Relaxed structures: Na4BrI3

In Na4BrI3, one I atom in 12 was replaced by S or Te. All runs used one cell of 32 atoms, in which the atoms and the lattice relaxed.

Na4BrI3 (Pm-3m), relaxed in r2SCAN (VASP):
{"group": "Pm-3m", "cell": {"a": 6.34}, "sites": [["Br", "1b", 0.5, 0.5, 0.5], ["I", "3d", 0, 0, 0.5], ["Na", "1a", 0, 0, 0], ["Na", "3c", 0, 0.5, 0.5]]}

S substituting for I in Na4BrI3 (Pm-3m), 1 in 12, spin-polarized, relaxed in r2SCAN (VASP):
{"group": "I4/mmm", "cell": {"a": 12.584, "c": 12.65}, "sites": [["Br", "8h", 0.2499, 0.2499, 0.5], ["I", "2b", 0, 0, 0.5], ["I", "4c", 0, 0.5, 0], ["I", "16n", 0, 0.2481, 0.2481], ["Na", "4d", 0, 0.5, 0.25], ["Na", "4e", 0, 0, 0.2523], ["Na", "8f", 0.25, 0.25, 0.25], ["Na", "8i", 0, 0.2342, 0], ["Na", "8j", 0, 0.252, 0.5], ["S", "2a", 0, 0, 0]]}

S substituting for I in Na4BrI3 (Pm-3m), 1 in 12, spin-polarized, relaxed in PBEsol (Quantum ESPRESSO):
{"group": "I4/mmm", "cell": {"a": 12.525, "c": 12.568}, "sites": [["Br", "8h", 0.2495, 0.2495, 0.5], ["I", "2b", 0, 0, 0.5], ["I", "4c", 0, 0.5, 0], ["I", "16n", 0, 0.2482, 0.2481], ["Na", "4d", 0, 0.5, 0.25], ["Na", "4e", 0, 0, 0.2476], ["Na", "8f", 0.25, 0.25, 0.25], ["Na", "8i", 0, 0.2313, 0], ["Na", "8j", 0, 0.2509, 0.5], ["S", "2a", 0, 0, 0]]}

Te substituting for I in Na4BrI3 (Pm-3m), 1 in 12, spin-polarized, relaxed in r2SCAN (VASP):
{"group": "I4/mmm", "cell": {"a": 12.663, "c": 12.746}, "sites": [["Br", "8h", 0.2462, 0.2462, 0.5], ["I", "2b", 0, 0, 0.5], ["I", "4c", 0, 0.5, 0], ["I", "16n", 0, 0.249, 0.249], ["Na", "4d", 0, 0.5, 0.25], ["Na", "4e", 0, 0, 0.2592], ["Na", "8f", 0.25, 0.25, 0.25], ["Na", "8i", 0, 0.2482, 0], ["Na", "8j", 0, 0.2515, 0.5], ["Te", "2a", 0, 0, 0]]}

Te substituting for I in Na4BrI3 (Pm-3m), 1 in 12, spin-polarized, relaxed in PBEsol (Quantum ESPRESSO):
{"group": "I4/mmm", "cell": {"a": 12.607, "c": 12.671}, "sites": [["Br", "8h", 0.2458, 0.2458, 0.5], ["I", "2b", 0, 0, 0.5], ["I", "4c", 0, 0.5, 0], ["I", "16n", 0, 0.2489, 0.2489], ["Na", "4d", 0, 0.5, 0.25], ["Na", "4e", 0, 0, 0.2585], ["Na", "8f", 0.25, 0.25, 0.25], ["Na", "8i", 0, 0.2473, 0], ["Na", "8j", 0, 0.2502, 0.5], ["Te", "2a", 0, 0, 0]]}
